Tetragonal CrNi7 from first principles

The starting structure is a calculated one, made by putting other elements into a structure from the Materials Project or the Crystallography Open Database and relaxing it with the learned potential PET-OMat.

Method
Structure relaxed by PBEsol in the program VASP. Also run on that structure: HLE17 (VASP). Relaxed separately: the machine-learned potential PET-OMat-S and r2SCAN (VASP).

Computing times, on virtual CPUs of a shared Intel Xeon server
Method | k-points | One run
PBEsol (VASP) | 7×7×10 | not given
r2SCAN (VASP) | 7×7×10 | not given
HLE17 (VASP) | 7×7×10 | not given
PET-OMat-S | n/a | under 1 s on 1 CPU
PBEsol+DMFT (w2dynamics) | 10×8×8 | 14 min on 16 CPUs
One run is the wall time to compute the 8-atom cell from scratch, at fixed geometry with those k-points, plus any analysis of its bands, orbitals and charges, which differs between methods. DMFT's k-points and times are for primitive cells, which can have fewer atoms, and one run covers its bands and all the iterations of its loop.

HLE17 is the meta-GGA TPSS with its exchange raised by a quarter and its correlation halved, for band gaps. The density of states is a broadened average over interpolated bands, and can be 20% or more from the value at the Fermi level itself. The spins were started parallel, and another order may lie lower.

Properties
Property | Method and value
Formation energy (eV/atom) | PBEsol gives −0.004, PET-OMat-S gives 0.007
Spin moment per atom (μB) | PBEsol gives 0.00, r2SCAN gives 0.83, HLE17 gives 0.87
Volume per atom (Å³) | PBEsol gives 10.39, PET-OMat-S gives 10.84
Bulk modulus (GPa) | PET-OMat-S gives 191
Density of states at E_F (states/eV per atom) | PBEsol gives 1.46, r2SCAN gives 1.40, HLE17 gives 1.39

It has no band gap in PBEsol, and the states at the Fermi level are mainly Ni d. Dynamical mean-field theory (PBEsol+DMFT in w2dynamics; U = 4.5 eV and J = 0.7 eV on Cr d; U = 8.5 eV and J = 0.93 eV on Ni d) describes the paramagnet at 600 K. Such results depend on U and J. The paramagnet is a metal whose quasiparticles are damped, so its mass enhancement is rough. It has a mass enhancement of 1.9 and unscreened d moments of up to 1.2 μB.

Stability
At 0 K, PET-OMat-S finds no imaginary vibration in a supercell of 64 atoms.

Structure
The crystal is tetragonal (P4/mmm). Its primitive cell in fractional coordinates:
a, b, c = 4.908, 4.908, 3.45 Å; α, β, γ = 90°, 90°, 90°
Cr 0 0 0
Ni 0.5 0.5 0
Ni 0 0.5 0
Ni 0.5 0 0
Ni 0.2469 0.2469 0.5
Ni 0.7531 0.7531 0.5
Ni 0.7531 0.2469 0.5
Ni 0.2469 0.7531 0.5